Trigonal Pb2AlTaO6 from first principles

The starting structure is that of Ba2BiTaO6 (R-3), with Bi replaced by Al and Ba replaced by Pb.

Method
The geometry is from PBEsol (our DFT code, 420 eV cutoff) under symmetry constraints. Values from the hybrid HSE06 (our DFT code) and the machine-learned potential MACE-MPA-0 follow a separate relaxation.

Computing times, on virtual CPUs of a shared AMD EPYC server
Method | k-points | One run
PBEsol (our DFT code) | 6×6×6 | 16 s on 1 CPU
rMS-RPBEl (VASP) | 6×6×6 | not given
r2SCAN (VASP) | 6×6×6 | not given
HSE06 (our DFT code) | 3×3×3 | 21 s on 1 CPU
MACE-MPA-0 | n/a | under 1 s on 1 CPU
One run is the wall time to compute the 10-atom cell from scratch, at fixed geometry with those k-points, plus any analysis of its bands, orbitals and charges, which differs between methods. Semilocal runs correct the energies, forces and stresses of HSE06 (our DFT code) for a coarse k-mesh, and a single run's time leaves them out.

The relaxed crystal lies within 0.1 Å of the higher symmetry Fm-3m. In a test of crystals so near a higher symmetry, about one in twenty had stopped over 1 meV per atom short of its minimum. Spin-orbit coupling is left out of the properties listed below, though the crystal holds Pb. The HSE06 k-mesh is coarse, which can put its gap about 0.05 eV off.

Properties
Property | Method and value
Band gap (eV) | PBEsol gives 2.62, HSE06 gives 3.75
Formation energy (eV/atom) | PBEsol gives −2.278, HSE06 gives −2.232, MACE-MPA-0 gives −2.363
Volume per atom (Å³) | PBEsol gives 11.99, HSE06 gives 12.03, MACE-MPA-0 gives 12.54
Bulk modulus (GPa) | PBEsol gives 188, HSE06 gives 191, MACE-MPA-0 gives 166

In PBEsol the gap is direct; the valence edge is mainly O p and Pb s; the conduction edge is mainly Pb p.

Stability
At 0 K, PBEsol finds no imaginary vibration at the zone centre, though HSE06 finds a vibration that is very soft or unstable.

Structure
The crystal is trigonal (R-3). Its primitive cell in JSON:
{"lattice_angstrom": [[2.7675, 1.5978, 4.5192], [-2.7675, 1.5978, 4.5192], [0.0, -3.1957, 4.5192]], "species": ["O", "O", "O", "O", "O", "O", "Al", "Ta", "Pb", "Pb"], "fractional": [[0.7541, 0.2433, 0.2484], [0.2433, 0.2484, 0.7541], [0.2484, 0.7541, 0.2433], [0.2459, 0.7567, 0.7516], [0.7516, 0.2459, 0.7567], [0.7567, 0.7516, 0.2459], [0.0, 0.0, 0.0], [0.5, 0.5, 0.5], [0.75, 0.75, 0.75], [0.25, 0.25, 0.25]]}